Relaxed structures: Na2CuAs

In Na2CuAs, a fraction x of the Na atoms was replaced by K. Every composition used one cell of 8 atoms with 4 of these sites, and the atoms and the lattice relaxed.

Na2CuAs (Cmcm), relaxed in LDA (VASP):
{"group": "Cmcm", "cell": {"a": 8.644, "b": 6.995, "c": 5.166}, "sites": [["As", "4c", 0, 0.2717, 0.75], ["Cu", "4a", 0, 0, 0], ["Na", "8g", 0.175, 0.3534, 0.25]]}

Na2CuAs (Cmcm), relaxed in r2SCAN+D3(BJ) (our DFT code):
{"group": "Cmcm", "cell": {"a": 8.677, "b": 7.08, "c": 5.207}, "sites": [["As", "4c", 0, 0.2703, 0.75], ["Cu", "4a", 0, 0, 0], ["Na", "8g", 0.1745, 0.3551, 0.25]]}

Na2CuAs (Cmcm), relaxed in B1WC (VASP):
{"group": "Cmcm", "cell": {"a": 8.809, "b": 7.122, "c": 5.269}, "sites": [["As", "4c", 0, 0.2674, 0.75], ["Cu", "4a", 0, 0, 0], ["Na", "8g", 0.1741, 0.3548, 0.25]]}

Na2CuAs (Cmcm), relaxed in optB88-vdW (CP2K):
{"group": "Cmcm", "cell": {"a": 8.796, "b": 7.199, "c": 5.356}, "sites": [["As", "4c", 0, 0.2749, 0.75], ["Cu", "4a", 0, 0, 0], ["Na", "8g", 0.1764, 0.3529, 0.25]]}

KNa3Cu2As2 (Pm), relaxed in PBEsol (our DFT code):
{"group": "Pm", "cell": {"a": 5.652, "b": 5.349, "c": 6.066, "beta": 103.75}, "sites": [["As", "1a", 0.2435, 0, 0.2698], ["As", "1b", 0.7522, 0.5, 0.724], ["Cu", "2c", 0.9951, 0.2474, 0.9968], ["K", "1b", 0.546, 0.5, 0.18], ["Na", "1a", 0.4611, 0, 0.8194], ["Na", "1a", 0.822, 0, 0.4974], ["Na", "1b", 0.1851, 0.5, 0.5158]]}

KNa3Cu2As2 (Pm), relaxed in r2SCAN (our DFT code):
{"group": "Pm", "cell": {"a": 5.633, "b": 5.36, "c": 6.157, "beta": 103.44}, "sites": [["As", "1a", 0.2376, 0, 0.2692], ["As", "1b", 0.7552, 0.5, 0.7245], ["Cu", "2c", 0.9955, 0.2467, 0.9949], ["K", "1b", 0.551, 0.5, 0.1822], ["Na", "1a", 0.4595, 0, 0.8208], ["Na", "1a", 0.8169, 0, 0.4995], ["Na", "1b", 0.1887, 0.5, 0.514]]}

KNa3Cu2As2 (Pm), relaxed in r2SCAN+D3(BJ) (our DFT code):
{"group": "Pm", "cell": {"a": 5.554, "b": 5.302, "c": 6.091, "beta": 103.25}, "sites": [["As", "1a", 0.2409, 0, 0.2727], ["As", "1b", 0.7526, 0.5, 0.7224], ["Cu", "2c", 0.9964, 0.2466, 0.995], ["K", "1b", 0.5523, 0.5, 0.1821], ["Na", "1a", 0.4571, 0, 0.8199], ["Na", "1a", 0.8148, 0, 0.4973], ["Na", "1b", 0.1895, 0.5, 0.5155]]}

KNaCuAs (Ama2), relaxed in PBEsol (our DFT code):
{"group": "Ama2", "cell": {"a": 5.538, "b": 7.339, "c": 9.462}, "sites": [["As", "4b", 0.25, 0.2522, 0.005], ["Cu", "4a", 0, 0, 0.9929], ["K", "4b", 0.25, 0.1478, 0.6725], ["Na", "4b", 0.25, 0.1483, 0.3295]]}

KNaCuAs (Ama2), relaxed in r2SCAN (our DFT code):
{"group": "Ama2", "cell": {"a": 5.578, "b": 7.407, "c": 9.502}, "sites": [["As", "4b", 0.25, 0.2501, 0.0048], ["Cu", "4a", 0, 0, 0.9934], ["K", "4b", 0.25, 0.1461, 0.6717], ["Na", "4b", 0.25, 0.1486, 0.3301]]}

KNaCuAs (Ama2), relaxed in LDA (VASP):
{"group": "Ama2", "cell": {"a": 5.428, "b": 7.239, "c": 9.295}, "sites": [["As", "4b", 0.25, 0.2551, 0.0048], ["Cu", "4a", 0, 0, 0.9922], ["K", "4b", 0.25, 0.1471, 0.6728], ["Na", "4b", 0.25, 0.1483, 0.3303]]}

KNaCuAs (Ama2), relaxed in r2SCAN+D3(BJ) (our DFT code):
{"group": "Ama2", "cell": {"a": 5.504, "b": 7.344, "c": 9.379}, "sites": [["As", "4b", 0.25, 0.2531, 0.0044], ["Cu", "4a", 0, 0, 0.9935], ["K", "4b", 0.25, 0.1449, 0.6723], ["Na", "4b", 0.25, 0.1465, 0.3299]]}

KNaCuAs (Ama2), relaxed in B1WC (VASP):
{"group": "Ama2", "cell": {"a": 5.556, "b": 7.375, "c": 9.46}, "sites": [["As", "4b", 0.25, 0.2509, 0.0046], ["Cu", "4a", 0, 0, 0.9942], ["K", "4b", 0.25, 0.1458, 0.6718], ["Na", "4b", 0.25, 0.1464, 0.3294]]}

K3NaCu2As2 (Pm), relaxed in r2SCAN+D3(BJ) (our DFT code):
{"group": "Pm", "cell": {"a": 5.928, "b": 5.555, "c": 6.333, "beta": 104.62}, "sites": [["As", "1a", 0.2415, 0, 0.2652], ["As", "1b", 0.783, 0.5, 0.7448], ["Cu", "2c", 0.999, 0.2457, 0.0093], ["K", "1a", 0.4486, 0, 0.8135], ["K", "1a", 0.8075, 0, 0.4879], ["K", "1b", 0.542, 0.5, 0.1785], ["Na", "1b", 0.1793, 0.5, 0.4913]]}

K3NaCu2As2 (Pm), relaxed in optB88-vdW (CP2K):
{"group": "Pm", "cell": {"a": 5.996, "b": 5.713, "c": 6.339, "beta": 104.46}, "sites": [["As", "1a", 0.2492, 0, 0.2675], ["As", "1b", 0.7723, 0.5, 0.7378], ["Cu", "2c", 0.9988, 0.2481, 0.009], ["K", "1a", 0.4527, 0, 0.8157], ["K", "1a", 0.8135, 0, 0.4882], ["K", "1b", 0.5373, 0.5, 0.1771], ["Na", "1b", 0.1775, 0.5, 0.4956]]}

K2CuAs (Cmcm), relaxed in HSE06 (our DFT code):
{"group": "Cmcm", "cell": {"a": 10.081, "b": 7.612, "c": 5.933}, "sites": [["As", "4c", 0, 0.2389, 0.75], ["Cu", "4a", 0, 0, 0], ["K", "8g", 0.1686, 0.3535, 0.25]]}

K2CuAs (Cmcm), relaxed in r2SCAN (our DFT code):
{"group": "Cmcm", "cell": {"a": 10.028, "b": 7.571, "c": 5.842}, "sites": [["As", "4c", 0, 0.2391, 0.75], ["Cu", "4a", 0, 0, 0], ["K", "8g", 0.1684, 0.3528, 0.25]]}

K2CuAs (Cmcm), relaxed in r2SCAN+D3(BJ) (our DFT code):
{"group": "Cmcm", "cell": {"a": 9.9, "b": 7.522, "c": 5.751}, "sites": [["As", "4c", 0, 0.242, 0.75], ["Cu", "4a", 0, 0, 0], ["K", "8g", 0.1691, 0.3549, 0.25]]}

K2CuAs (Cmcm), relaxed in B1WC (VASP):
{"group": "Cmcm", "cell": {"a": 9.974, "b": 7.527, "c": 5.807}, "sites": [["As", "4c", 0, 0.2403, 0.75], ["Cu", "4a", 0, 0, 0], ["K", "8g", 0.1687, 0.3532, 0.25]]}

K2CuAs (Cmcm), relaxed in optB88-vdW (CP2K):
{"group": "Cmcm", "cell": {"a": 9.956, "b": 7.591, "c": 5.887}, "sites": [["As", "4c", 0, 0.2486, 0.75], ["Cu", "4a", 0, 0, 0], ["K", "8g", 0.1702, 0.3531, 0.25]]}
